RbNa2SbO4 (I-42m)

The starting structure is a calculated one, made by putting other elements into a structure from the Materials Project or the Crystallography Open Database and relaxing it with the learned potential PET-OMat.

How was it computed?
Our DFT code relaxed the cell in r2SCAN, with our DFT code's soft PAW datasets, plane waves to 500 eV, Gaussian smearing of 0.02 eV. That geometry also served for the hybrid HSE06 (our DFT code). A copy was also relaxed with PBEsol (VASP).

Computing times, on virtual CPUs of a shared AMD EPYC server
Method | k-points | One run
r2SCAN (our DFT code) | 5×5×5 | 32 s on 1 CPU
PBEsol (VASP) | 5×5×5 | not given
r2SCAN+D3(BJ) (our DFT code) | 5×5×5 | 18 s on 1 CPU
mTASK (VASP) | 5×5×5 | not given
HISS (our DFT code) | 3×3×3 | 70 s on 1 CPU
HSE06 (our DFT code) | 3×3×3 | 58 s on 1 CPU
HSE06+BSE (VASP) | 6×6×6 | not given
One run is the wall time to compute the 8-atom cell from scratch, at fixed geometry with those k-points, plus any analysis of its bands, orbitals and charges, which differs between methods. The time of a method with +BSE in its name includes its semilocal bands and screening, but not the run whose gap it borrows.

Spin-orbit coupling is left out of the properties listed below, though the crystal holds Sb.

What does the calculation predict?
Property | r2SCAN | HSE06 | PBEsol
Band gap (eV) | 3.35 | 4.48 | 2.60
Formation energy (eV/atom) | −1.737 | n/a | −1.637
Volume per atom (Å³) | 16.95 | n/a | 17.04
Mean static permittivity | 6.2 | n/a | 6.8
Bulk modulus (GPa) | n/a | n/a | 39
Harmonic-mean electron mass (m_e) | 0.461 | n/a | 0.441

In r2SCAN the gap is indirect; the valence edge is mainly O p. mTASK in the program VASP disagrees on the harmonic-mean electron mass, giving 0.750 m_e. Excitons were added by the Bethe-Salpeter equation (HSE06+BSE, in VASP), on r2SCAN bands moved rigidly to the gap of HSE06. In tests, such excitons' binding energies lay 10 to 90% above those of published calculations. The ions are held still. In a polar crystal their screening weakens the real binding, at times severalfold if it is well under 1 eV. The equation's k-mesh and limited bands can put its refractive index 5% off, or 10% near the absorption edge. HSE06's gap is often 1 to 3 eV too narrow in a wide-gap crystal, and about 1 eV in a thin film, which puts the excitons too low by as much, and an index up to 15% too high. In HSE06+BSE, the lowest direct exciton's binding energy is 1.72 eV, the lowest bright exciton's energy is 3.36 eV and the mean refractive index at 589 nm is 1.81. The binding energy counts from the smallest direct gap, and that exciton is dark or weak.

What is known of its stability?
At 0 K, r2SCAN finds no imaginary vibration at the zone centre.

Where are the atoms?
The crystal is tetragonal (I-42m). Its primitive cell in POSCAR format:
RbNa2SbO4
1.0
2.9756 -2.9756 3.8289
-2.9756 2.9756 3.8289
-2.9756 -2.9756 -3.8289
O Na Rb Sb
4 2 1 1
Direct
0.5439 0.5439 0.3686
0.4561 0.8247 0
0.1753 0.1753 0.6314
0.8247 0.4561 0
0.75 0.25 0.5
0.25 0.75 0.5
0 0 0
0.5 0.5 0

Rb has 8 O at 2.87 to 3.16 Å; Na has 4 O at 2.33 Å; Sb has 4 O at 1.89 Å.